Relaxed structures from a DFT study of Co on Si's site in Si (Fd-3m); neutral

They can include metastable forms, forms that only their symmetry keeps from distorting, and reference structures, such as a clean host or a free molecule. Many lattices were held, and may come from another functional.

A supercell with the defect (1 Co and 63 Si atoms, net moment 1 μB), relaxed in r2SCAN:
64
Lattice="0 0 10.8796 0 -10.8796 0 10.8796 0 0" pbc="T T T"
Co 0.68 -10.2 0.68
Si 6.12 -10.2 0.68
Si 3.383 -7.496 0.682
Si 8.856 -7.496 0.679
Si 0.68 -4.76 0.68
Si 6.12 -4.76 0.68
Si 3.384 -2.024 0.679
Si 8.856 -2.024 0.682
Si 10.253 -8.893 1.986
Si 4.757 -8.841 2.039
Si 2.038 -6.122 2.039
Si 7.485 -6.125 2.041
Si 4.754 -3.395 2.041
Si 10.201 -3.397 2.039
Si 7.482 -0.678 2.039
Si 1.986 -0.626 1.986
Si 3.384 -10.198 3.384
Si 8.856 -10.201 3.384
Si 0.682 -7.496 3.384
Si 6.121 -7.482 3.398
Si 3.398 -4.759 3.398
Si 8.842 -4.761 3.398
Si 0.678 -2.023 3.384
Si 6.119 -2.038 3.398
Si 2.039 -8.841 4.758
Si 7.485 -8.839 4.755
Si 4.759 -6.12 4.759
Si 10.199 -6.125 4.755
Si 2.041 -3.394 4.755
Si 7.48 -3.399 4.76
Si 4.754 -0.681 4.755
Si 10.201 -0.678 4.758
Si 0.68 -10.2 6.12
Si 6.12 -10.2 6.12
Si 3.398 -7.482 6.121
Si 8.842 -7.482 6.119
Si 0.68 -4.76 6.12
Si 6.12 -4.76 6.12
Si 3.398 -2.038 6.119
Si 8.842 -2.038 6.121
Si 4.754 -8.839 7.485
Si 10.201 -8.841 7.482
Si 2.041 -6.125 7.486
Si 7.48 -6.12 7.481
Si 4.759 -3.399 7.481
Si 10.199 -3.394 7.485
Si 2.039 -0.679 7.482
Si 7.485 -0.68 7.485
Si 6.119 -7.482 8.842
Si 3.398 -4.761 8.842
Si 8.842 -4.759 8.842
Si 6.121 -2.038 8.842
Si 3.384 -10.202 8.856
Si 8.856 -10.198 8.856
Si 0.678 -7.496 8.856
Si 0.682 -2.024 8.856
Si 7.482 -8.841 10.201
Si 4.754 -6.125 10.199
Si 10.201 -6.122 10.201
Si 2.039 -3.397 10.201
Si 7.485 -3.394 10.199
Si 4.758 -0.679 10.201
Si 1.986 -8.894 10.254
Si 10.253 -0.626 10.254

A supercell with the defect (1 Co and 215 Si atoms, net moment 1 μB), relaxed in r2SCAN:
216
Lattice="0 0 16.3194 0 -16.3194 0 16.3194 0 0" pbc="T T T"
Co 0.643 -15.601 0.719
Si 6.118 -15.643 0.676
Si 11.564 -15.638 0.682
Si 3.36 -12.962 0.687
Si 8.84 -12.921 0.68
Si 14.276 -12.916 0.702
Si 0.678 -10.204 0.681
Si 6.106 -10.215 0.682
Si 11.555 -10.195 0.684
Si 3.4 -7.482 0.678
Si 8.838 -7.478 0.682
Si 14.281 -7.48 0.68
Si 0.684 -4.759 0.676
Si 6.12 -4.76 0.676
Si 11.575 -4.746 0.682
Si 3.399 -2.039 0.666
Si 8.842 -2.04 0.678
Si 14.322 -1.999 0.687
Si 1.987 -0.627 1.912
Si 4.758 -14.282 2.037
Si 10.201 -14.278 2.041
Si 15.659 -14.3 2.019
Si 2.028 -11.571 2.043
Si 7.478 -11.562 2.04
Si 12.911 -11.551 2.046
Si 4.755 -8.844 2.04
Si 10.195 -8.835 2.041
Si 15.638 -8.841 2.041
Si 2.039 -6.12 2.038
Si 7.477 -6.117 2.038
Si 12.922 -6.118 2.04
Si 4.759 -3.399 2.034
Si 10.203 -3.395 2.04
Si 15.642 -3.398 2.037
Si 7.48 -0.679 2.038
Si 12.931 -0.668 2.044
Si 3.36 -15.633 3.357
Si 8.84 -15.639 3.398
Si 14.277 -15.617 3.403
Si 0.658 -12.917 3.402
Si 6.118 -12.921 3.398
Si 11.556 -12.916 3.404
Si 3.394 -10.206 3.396
Si 8.836 -10.198 3.4
Si 14.276 -10.197 3.404
Si 0.68 -7.48 3.398
Si 6.117 -7.479 3.397
Si 11.558 -7.476 3.4
Si 3.397 -4.755 3.393
Si 8.839 -4.757 3.397
Si 14.281 -4.758 3.398
Si 0.673 -1.999 3.357
Si 6.115 -2.038 3.393
Si 11.566 -2.034 3.397
Si 2.028 -14.276 4.748
Si 2.038 -3.376 4.735
Si 4.736 -0.678 4.735
Si 15.636 -0.668 4.748
Si 7.478 -14.28 4.758
Si 12.912 -14.274 4.768
Si 4.756 -11.562 4.757
Si 10.195 -11.557 4.762
Si 15.634 -11.552 4.767
Si 2.037 -8.843 4.759
Si 7.476 -8.838 4.76
Si 12.917 -8.835 4.762
Si 4.756 -6.117 4.757
Si 10.198 -6.116 4.76
Si 15.639 -6.118 4.758
Si 7.477 -3.397 4.757
Si 12.922 -3.396 4.758
Si 10.202 -0.677 4.759
Si 0.678 -15.638 6.115
Si 6.106 -15.637 6.105
Si 11.555 -15.636 6.124
Si 3.394 -12.923 6.113
Si 8.836 -12.92 6.121
Si 14.276 -12.916 6.123
Si 0.676 -10.196 6.124
Si 6.116 -10.201 6.118
Si 11.558 -10.198 6.121
Si 3.398 -7.481 6.116
Si 8.839 -7.479 6.119
Si 14.28 -7.476 6.122
Si 6.119 -4.759 6.116
Si 11.561 -4.756 6.119
Si 0.678 -4.746 6.105
Si 3.395 -2.035 6.111
Si 8.84 -2.038 6.116
Si 14.283 -2.034 6.114
Si 4.755 -14.279 7.476
Si 10.195 -14.279 7.484
Si 15.638 -14.278 7.478
Si 2.037 -11.561 7.477
Si 7.476 -11.56 7.481
Si 12.917 -11.557 7.485
Si 4.757 -8.84 7.479
Si 10.198 -8.838 7.481
Si 15.639 -8.836 7.484
Si 2.039 -6.115 7.472
Si 7.479 -6.119 7.479
Si 12.92 -6.116 7.481
Si 4.758 -3.398 7.473
Si 10.2 -3.397 7.479
Si 15.639 -3.395 7.476
Si 2.037 -0.677 7.476
Si 7.475 -0.68 7.472
Si 12.921 -0.677 7.477
Si 3.4 -15.641 8.837
Si 8.838 -15.638 8.842
Si 14.281 -15.639 8.839
Si 0.68 -12.921 8.839
Si 6.117 -12.923 8.84
Si 11.558 -12.92 8.843
Si 3.398 -10.204 8.839
Si 8.839 -10.201 8.84
Si 14.28 -10.198 8.843
Si 0.678 -7.478 8.842
Si 6.119 -7.482 8.838
Si 11.561 -7.479 8.84
Si 3.4 -4.761 8.834
Si 8.841 -4.759 8.838
Si 14.282 -4.757 8.84
Si 0.682 -2.04 8.837
Si 6.121 -2.041 8.834
Si 11.564 -2.038 8.839
Si 2.039 -14.282 10.199
Si 7.477 -14.281 10.202
Si 12.922 -14.279 10.201
Si 4.756 -11.563 10.202
Si 10.198 -11.56 10.203
Si 15.639 -11.562 10.201
Si 2.039 -8.848 10.204
Si 7.479 -8.841 10.201
Si 12.92 -8.838 10.203
Si 4.76 -6.122 10.198
Si 10.201 -6.119 10.201
Si 15.641 -6.117 10.202
Si 2.041 -3.402 10.195
Si 7.482 -3.4 10.198
Si 12.923 -3.396 10.203
Si 4.762 -0.681 10.195
Si 10.208 -0.679 10.205
Si 15.642 -0.679 10.199
Si 0.684 -15.643 11.561
Si 6.119 -15.644 11.56
Si 11.575 -15.637 11.573
Si 3.397 -12.927 11.565
Si 8.839 -12.922 11.562
Si 14.281 -12.921 11.562
Si 0.678 -10.215 11.573
Si 6.119 -10.204 11.56
Si 11.561 -10.201 11.563
Si 3.4 -7.485 11.558
Si 8.841 -7.481 11.56
Si 14.282 -7.479 11.562
Si 0.684 -4.759 11.56
Si 6.123 -4.763 11.557
Si 11.564 -4.759 11.561
Si 3.406 -2.046 11.551
Si 8.845 -2.04 11.559
Si 14.287 -2.037 11.565
Si 4.758 -14.285 12.921
Si 10.203 -14.279 12.924
Si 15.642 -14.282 12.921
Si 2.038 -11.585 12.943
Si 7.477 -11.563 12.923
Si 12.922 -11.562 12.924
Si 4.758 -8.846 12.921
Si 10.2 -8.84 12.923
Si 15.639 -8.843 12.924
Si 2.041 -6.124 12.917
Si 7.482 -6.122 12.92
Si 12.923 -6.117 12.923
Si 4.763 -3.403 12.916
Si 10.206 -3.398 12.922
Si 15.645 -3.398 12.921
Si 2.049 -0.689 12.911
Si 7.484 -0.681 12.917
Si 12.945 -0.678 12.944
Si 3.398 -15.653 14.281
Si 8.842 -15.641 14.28
Si 14.322 -15.632 14.32
Si 0.673 -12.962 14.32
Si 6.115 -12.927 14.282
Si 11.566 -12.923 14.285
Si 3.395 -10.208 14.284
Si 8.84 -10.204 14.281
Si 14.283 -10.206 14.285
Si 0.682 -7.482 14.28
Si 6.121 -7.485 14.279
Si 11.564 -7.48 14.282
Si 3.406 -4.768 14.274
Si 8.845 -4.761 14.279
Si 14.287 -4.754 14.282
Si 0.694 -2.038 14.282
Si 6.128 -2.046 14.274
Si 11.568 -2.035 14.284
Si 7.48 -14.282 15.64
Si 4.736 -11.585 15.641
Si 10.202 -11.561 15.643
Si 2.037 -8.843 15.642
Si 7.475 -8.847 15.64
Si 12.921 -8.842 15.643
Si 4.762 -6.124 15.638
Si 10.208 -6.115 15.64
Si 15.642 -6.12 15.641
Si 2.049 -3.408 15.631
Si 7.484 -3.402 15.638
Si 12.945 -3.376 15.642
Si 4.768 -0.689 15.631
Si 10.203 -0.677 15.642
Si 1.986 -14.407 15.694
Si 12.931 -14.275 15.652
Si 15.635 -11.571 15.652
Si 15.767 -0.625 15.694

A supercell with the defect (1 Co and 63 Si atoms, net moment 1 μB), relaxed in HSE06 with r2SCAN's correction to the forces for the k-mesh:
64
Lattice="0 0 10.8634 0 -10.8634 0 10.8634 0 0" pbc="T T T"
Co 0.696 -10.202 0.662
Si 6.112 -10.183 0.68
Si 3.39 -7.472 0.684
Si 8.837 -7.479 0.687
Si 0.678 -4.754 0.68
Si 6.113 -4.755 0.676
Si 3.394 -2.036 0.674
Si 8.83 -2.032 0.684
Si 10.214 -8.856 2.007
Si 4.75 -8.825 2.038
Si 2.03 -6.111 2.042
Si 7.469 -6.111 2.04
Si 4.754 -3.396 2.04
Si 10.183 -3.392 2.038
Si 2.037 -0.678 2.04
Si 7.469 -0.672 2.042
Si 3.39 -10.179 3.391
Si 8.837 -10.177 3.384
Si 0.671 -7.479 3.384
Si 6.111 -7.47 3.394
Si 3.393 -4.753 3.392
Si 8.828 -4.753 3.394
Si 0.674 -2.031 3.391
Si 6.111 -2.035 3.392
Si 2.03 -8.822 4.752
Si 7.469 -8.824 4.752
Si 4.749 -6.109 4.755
Si 10.181 -6.111 4.753
Si 2.037 -3.392 4.753
Si 7.467 -3.391 4.755
Si 4.75 -0.679 4.753
Si 10.18 -0.672 4.752
Si 0.678 -10.184 6.109
Si 6.113 -10.187 6.108
Si 3.393 -7.471 6.11
Si 8.827 -7.47 6.11
Si 0.682 -4.755 6.109
Si 6.111 -4.753 6.11
Si 3.394 -2.036 6.109
Si 8.829 -2.035 6.11
Si 4.754 -8.823 7.468
Si 10.183 -8.825 7.471
Si 2.037 -6.11 7.471
Si 7.466 -6.109 7.472
Si 4.75 -3.392 7.471
Si 10.181 -3.396 7.468
Si 2.033 -0.675 7.469
Si 7.468 -0.679 7.471
Si 3.394 -10.189 8.827
Si 8.83 -10.179 8.832
Si 0.674 -7.472 8.832
Si 6.111 -7.471 8.828
Si 3.393 -4.754 8.828
Si 8.829 -4.753 8.828
Si 0.684 -2.036 8.828
Si 6.112 -2.036 8.828
Si 2.036 -8.823 10.185
Si 7.469 -8.822 10.191
Si 4.75 -6.11 10.185
Si 10.18 -6.111 10.191
Si 2.033 -3.394 10.188
Si 7.468 -3.392 10.185
Si 4.753 -0.675 10.188
Si 10.181 -0.678 10.185

A supercell with the defect (1 Co and 63 Si atoms, net moment 1 μB), relaxed in PBEsol with r2SCAN's correction to the forces for the k-mesh:
64
Lattice="0 0 10.8716 0 -10.8716 0 10.8716 0 0" pbc="T T T"
Co 0.674 -10.186 0.685
Si 6.116 -10.194 0.678
Si 3.381 -7.494 0.675
Si 8.857 -7.498 0.667
Si 0.681 -4.757 0.678
Si 6.117 -4.758 0.681
Si 3.371 -2.012 0.684
Si 8.853 -2.022 0.676
Si 10.26 -8.902 1.97
Si 4.752 -8.835 2.037
Si 2.041 -6.117 2.034
Si 7.485 -6.125 2.037
Si 4.746 -3.388 2.039
Si 10.194 -3.393 2.037
Si 7.475 -0.682 2.034
Si 1.957 -0.598 1.972
Si 3.381 -10.196 3.378
Si 8.857 -10.205 3.374
Si 0.692 -7.499 3.373
Si 6.12 -7.48 3.392
Si 3.397 -4.756 3.395
Si 8.839 -4.761 3.392
Si 0.684 -2.022 3.377
Si 6.115 -2.039 3.395
Si 7.484 -8.835 4.746
Si 10.194 -6.126 4.746
Si 2.041 -8.837 4.755
Si 4.758 -6.117 4.755
Si 2.039 -3.391 4.753
Si 7.476 -3.399 4.755
Si 4.75 -0.68 4.753
Si 10.197 -0.682 4.755
Si 0.681 -10.194 6.115
Si 6.117 -10.191 6.114
Si 3.398 -7.476 6.116
Si 8.839 -7.48 6.111
Si 0.678 -4.758 6.114
Si 6.116 -4.757 6.114
Si 3.394 -2.035 6.118
Si 8.835 -2.039 6.116
Si 4.747 -8.833 7.484
Si 10.194 -8.835 7.479
Si 2.039 -6.118 7.481
Si 7.476 -6.117 7.473
Si 4.755 -3.396 7.476
Si 10.192 -3.388 7.484
Si 2.034 -0.675 7.484
Si 7.477 -0.68 7.48
Si 8.853 -10.196 8.849
Si 0.684 -7.494 8.849
Si 6.115 -7.476 8.833
Si 3.394 -4.754 8.836
Si 8.835 -4.756 8.833
Si 6.113 -2.035 8.836
Si 3.372 -10.188 8.859
Si 0.675 -2.012 8.86
Si 7.475 -8.837 10.19
Si 4.75 -6.118 10.191
Si 10.197 -6.117 10.19
Si 2.034 -3.387 10.197
Si 7.477 -3.391 10.191
Si 4.746 -0.675 10.197
Si 1.958 -8.9 10.273
Si 10.258 -0.598 10.273
